Crystal record: Zn5S2SeTe2 (I-4m2)

The starting structure is that of Zn5S4Se (I-4m2), with half of the S replaced by Te in one ordered arrangement.

The geometry is from PBE (VASP, 450 eV cutoff) under symmetry constraints. Single-point runs followed with r2SCAN+D4 (VASP). Values from the machine-learned potential PET-OMAD-S follow a separate relaxation.

Computing times, on virtual CPUs of a shared server
Method | k-points | One run
PBE (VASP) | 6×6×6 | 4.9 min on 1 CPU
r2SCAN+D4 (VASP) | 6×6×6 | 7.3 min on 6 CPUs
PET-OMAD-S | n/a | under 1 s on 1 CPU
One run is the wall time to compute the 10-atom cell from scratch, at fixed geometry with those k-points, plus any analysis of its bands, orbitals and charges, which differs between methods.

Spin-orbit coupling is left out of the properties listed below, though the crystal holds Te. The formation energy's elemental references include the S8 molecule.

The crystal is tetragonal (I-4m2). Its primitive cell in extended XYZ format, in Å:
10
Lattice="0 -4.1161 0 -4.1161 0 0 2.0581 -2.0581 -14.3908" pbc="T T T"
S -2.058 -4.116 -9.856
S -2.058 -4.116 -4.535
Zn -2.058 -2.058 -5.795
Zn 0 -4.116 -8.596
Zn -2.058 -2.058 -11.125
Zn -2.058 -2.058 0
Zn 0 -4.116 -3.266
Se 0 -2.058 -7.195
Te 0 -2.058 -12.761
Te 0 -2.058 -1.63

Property | PBE | PET-OMAD-S | r2SCAN+D4
Band gap (eV) | 0.91 | n/a | 1.40
Formation energy (eV/atom) | −0.604 | −0.585 | n/a
Volume per atom (Å³) | 24.38 | 23.15 | n/a
Bulk modulus (GPa) | 55 | 61 | n/a
Harmonic-mean electron mass (m_e) | 0.104 | n/a | n/a
Shear modulus (GPa) | 26 | 28 | n/a
Debye temperature from elasticity (K) | 263 | 271 | n/a
Highest TO phonon at Γ (cm⁻¹) | 284 | 296 | n/a

In PBE the gap is direct; the valence edge is mainly Te p. The force field Stillinger-Weber disagrees on the highest TO phonon at Γ, giving 425 cm⁻¹.

At 0 K, PBE finds no imaginary vibration at the zone centre.